Crystal record: Li4GeSiS6 (Cm)

The starting structure is that of Li2SiS3 (Cmc2_1), with half of the Si replaced by Ge in one ordered arrangement.

Method
GPAW relaxed the cell in PBE, with GPAW's PBE PAW data sets, plane waves to 400 eV, Gaussian smearing of 0.02 eV. That geometry also served for the hybrid HSEsol (VASP). A copy was also relaxed with the machine-learned potential MACE-MPA-0.

Computing times, on virtual CPUs of a shared server
Method | k-points | One run
PBE (GPAW) | 5×5×5 | 97 s on 2 CPUs
HSEsol (VASP) | 3×3×3 | not given
MACE-MPA-0 | n/a | under 1 s on 1 CPU
One run is the wall time to compute the 12-atom cell from scratch, at fixed geometry with those k-points, plus any analysis of its bands, orbitals and charges, which differs between methods.

The HSEsol k-mesh misses a band edge, which was reached by a step of 0.10 eV along the PBE bands. The formation energy's elemental references include the S8 molecule. In PBE, the conduction edge lies off the points of symmetry and was only roughly located, which at times puts the electron mass 10% or more off.

Structure
Monoclinic, Cm (No. 8), with a = 6.837 Å, b = 11.773 Å, c = 6.114 Å, β = 90.3°
Li 4b (0.154, 0.3358, 0.987), 4b (0.346, 0.1674, 0.490)
Si 2a (0.834, 0, 0.503)
S 4b (0.193, 0.3491, 0.593), 4b (0.313, 0.1580, 0.094), 2a (0.140, 0, 0.620), 2a (0.849, 0, 0.137)
Ge 2a (0.165, 0, 0.004)

Properties
Property | Method and value
Band gap (eV) | PBE gives 2.28, HSEsol gives 3.32
Formation energy (eV/atom) | PBE gives −0.990, MACE-MPA-0 gives −0.983
Volume per atom (Å³) | PBE gives 20.51, MACE-MPA-0 gives 20.41
Bulk modulus (GPa) | MACE-MPA-0 gives 33
Harmonic-mean electron mass (m_e) | PBE gives 0.811
Harmonic-mean hole mass (m_e) | PBE gives 1.82

In PBE the gap is indirect; the valence edge is mainly S p; the conduction edge is mainly S p and Ge s.

Stability
At 0 K, MACE-MPA-0 finds no imaginary vibration at the zone centre.